Relaxed structures: InGaAl2O6

In InGaAl2O6, every In atom was replaced by Sc or Lu. Each began in the structure of InGaAl2O6, and the atoms and the lattice relaxed within its symmetry.

InGaAl2O6 (R3), relaxed in PBE (VASP):
{"group": "R3", "cell": {"a": 5.083, "c": 13.577}, "sites": [["Al", "3a", 0, 0, 0.1484], ["Al", "3a", 0, 0, 0.3553], ["Ga", "3a", 0, 0, 0.8518], ["In", "3a", 0, 0, 0.6375], ["O", "9b", 0.0094, 0.3363, 0.4201], ["O", "9b", 0.0691, 0.6986, 0.9156]]}

ScGaAl2O6 (R3), relaxed in PBE (VASP):
{"group": "R3", "cell": {"a": 5.032, "c": 13.502}, "sites": [["Al", "3a", 0, 0, 0.1484], ["Al", "3a", 0, 0, 0.3546], ["Ga", "3a", 0, 0, 0.8536], ["O", "9b", 0.0115, 0.3416, 0.4182], ["O", "9b", 0.0568, 0.6854, 0.9157], ["Sc", "3a", 0, 0, 0.6418]]}

LuGaAl2O6 (R3), relaxed in PBE (VASP):
{"group": "R3", "cell": {"a": 5.126, "c": 13.551}, "sites": [["Al", "3a", 0, 0, 0.1497], ["Al", "3a", 0, 0, 0.3557], ["Ga", "3a", 0, 0, 0.8515], ["Lu", "3a", 0, 0, 0.6331], ["O", "9b", 0.0107, 0.3351, 0.4206], ["O", "9b", 0.0786, 0.7103, 0.9161]]}

LuGaAl2O6 (R3), relaxed in PBEsol (our DFT code):
{"group": "R3", "cell": {"a": 5.071, "c": 13.372}, "sites": [["Al", "3a", 0, 0, 0.6447], ["Al", "3a", 0, 0, 0.8506], ["Ga", "3a", 0, 0, 0.1494], ["Lu", "3a", 0, 0, 0.3682], ["O", "9b", 0.0038, 0.3467, 0.9124], ["O", "9b", 0.0337, 0.6216, 0.4166]]}
